Relaxed structures: InGaTe2

One point defect at a time was put into InGaTe2: Ga vacancy; Te vacancy; Ga interstitial. The perfect cell has 28 atoms. Its lattice was held, and the atoms relaxed.

A neutral Ga vacancy in InGaTe2 (R-3m), 28-atom cell, relaxed in r2SCAN (VASP):
{"group": "R-3", "cell": {"a": 11.328, "c": 20.981}, "sites": [["Ga", "18f", 0.0554, 0.8107, 0.6672], ["In", "3b", 0, 0, 0.5], ["In", "18f", 0.0412, 0.8027, 0.1685], ["Te", "6c", 0, 0, 0.2517], ["Te", "18f", 0.0457, 0.8086, 0.9183], ["Te", "18f", 0.0463, 0.8077, 0.4142]]}

A neutral Ga vacancy in InGaTe2 (R-3m), 28-atom cell, relaxed in PBEsol (VASP):
{"group": "R-3", "cell": {"a": 11.184, "c": 20.784}, "sites": [["Ga", "18f", 0.0543, 0.8104, 0.6673], ["In", "3b", 0, 0, 0.5], ["In", "18f", 0.0397, 0.8009, 0.1692], ["Te", "6c", 0, 0, 0.2539], ["Te", "18f", 0.0446, 0.8109, 0.9203], ["Te", "18f", 0.0472, 0.8084, 0.4128]]}

A neutral Te vacancy in InGaTe2 (R-3m), 28-atom cell, relaxed in r2SCAN (VASP):
{"group": "R3", "cell": {"a": 11.328, "c": 20.981}, "sites": [["Ga", "3a", 0, 0, 0.2898], ["Ga", "9b", 0.0473, 0.7955, 0.9476], ["Ga", "9b", 0.1406, 0.4225, 0.2882], ["In", "3a", 0, 0, 0.7907], ["In", "9b", 0.052, 0.8113, 0.4564], ["In", "9b", 0.1831, 0.039, 0.095], ["Te", "3a", 0, 0, 0.543], ["Te", "9b", 0.0408, 0.8078, 0.7036], ["Te", "9b", 0.0531, 0.8136, 0.2088], ["Te", "9b", 0.1427, 0.4286, 0.5446], ["Te", "9b", 0.1446, 0.4313, 0.0375]]}

A neutral Te vacancy in InGaTe2 (R-3m), 28-atom cell, relaxed in PBEsol (VASP):
{"group": "R3", "cell": {"a": 11.184, "c": 20.784}, "sites": [["Ga", "3a", 0, 0, 0.2899], ["Ga", "9b", 0.0439, 0.7966, 0.9485], ["Ga", "9b", 0.14, 0.4239, 0.2886], ["In", "3a", 0, 0, 0.7907], ["In", "9b", 0.0521, 0.8117, 0.4561], ["In", "9b", 0.1849, 0.0395, 0.098], ["Te", "3a", 0, 0, 0.5438], ["Te", "9b", 0.0423, 0.809, 0.7019], ["Te", "9b", 0.0532, 0.8138, 0.2094], ["Te", "9b", 0.1378, 0.4284, 0.5434], ["Te", "9b", 0.1449, 0.4295, 0.0355]]}

A neutral Ga interstitial in InGaTe2 (R-3m), 28-atom cell, relaxed in r2SCAN (VASP):
{"group": "P-1", "cell": {"a": 9.575, "b": 9.575, "c": 9.575, "alpha": 72.53, "beta": 72.53, "gamma": 72.53}, "sites": [["Ga", "2i", 0.0712, 0.7886, 0.1406], ["Ga", "2i", 0.1964, 0.3586, 0.4435], ["Ga", "2i", 0.3557, 0.9466, 0.6967], ["Ga", "2i", 0.4559, 0.4018, 0.0933], ["In", "1b", 0, 0, 0.5], ["In", "2i", 0.1631, 0.5811, 0.7764], ["In", "2i", 0.2673, 0.1521, 0.072], ["In", "2i", 0.4295, 0.7249, 0.3303], ["Te", "2i", 0.0455, 0.8995, 0.8203], ["Te", "2i", 0.1102, 0.6796, 0.4568], ["Te", "2i", 0.1633, 0.4683, 0.1166], ["Te", "2i", 0.2434, 0.2539, 0.7489], ["Te", "2i", 0.3201, 0.0435, 0.3901], ["Te", "2i", 0.3902, 0.8367, 0.0158], ["Te", "2i", 0.4778, 0.6202, 0.6549]]}

A neutral Ga interstitial in InGaTe2 (R-3m), 28-atom cell, relaxed in PBEsol (VASP):
{"group": "P-1", "cell": {"a": 9.47, "b": 9.47, "c": 9.47, "alpha": 72.38, "beta": 72.38, "gamma": 72.38}, "sites": [["Ga", "2i", 0.0719, 0.7911, 0.1403], ["Ga", "2i", 0.1957, 0.359, 0.4407], ["Ga", "2i", 0.3568, 0.9432, 0.6959], ["Ga", "2i", 0.4536, 0.4011, 0.0949], ["In", "1b", 0, 0, 0.5], ["In", "2i", 0.166, 0.5797, 0.7749], ["In", "2i", 0.2671, 0.1562, 0.0719], ["In", "2i", 0.4305, 0.7265, 0.3269], ["Te", "2i", 0.0474, 0.8992, 0.8211], ["Te", "2i", 0.1106, 0.6795, 0.4542], ["Te", "2i", 0.1572, 0.4746, 0.1181], ["Te", "2i", 0.2417, 0.252, 0.7475], ["Te", "2i", 0.3212, 0.0469, 0.3898], ["Te", "2i", 0.386, 0.8409, 0.0131], ["Te", "2i", 0.4806, 0.6218, 0.6493]]}
